Relaxed structures: Na4TlCl4Br

In Na4TlCl4Br, a fraction x of the Cl atoms was replaced by F. Every composition used one cell of 20 atoms with 8 of these sites, and the atoms and the lattice relaxed.

Na4TlCl4Br (C2/m), relaxed in PBEsol (VASP):
{"group": "C2/m", "cell": {"a": 7.059, "b": 4.076, "c": 17.24, "beta": 97.84}, "sites": [["Br", "2a", 0, 0, 0], ["Cl", "4i", 0.1016, 0.5, 0.8049], ["Cl", "4i", 0.2071, 0, 0.6214], ["Na", "4i", 0.0959, 0, 0.2876], ["Na", "4i", 0.201, 0.5, 0.1026], ["Tl", "2d", 0, 0.5, 0.5]]}

Na4TlF4Br (C2/m), relaxed in PBEsol (VASP):
{"group": "C2/m", "cell": {"a": 6.18, "b": 3.569, "c": 15.066, "beta": 97.86}, "sites": [["Br", "2a", 0, 0, 0], ["F", "4i", 0.0952, 0.5, 0.786], ["F", "4i", 0.2068, 0, 0.6205], ["Na", "4i", 0.0996, 0, 0.2981], ["Na", "4i", 0.2098, 0.5, 0.1291], ["Tl", "2d", 0, 0.5, 0.5]]}
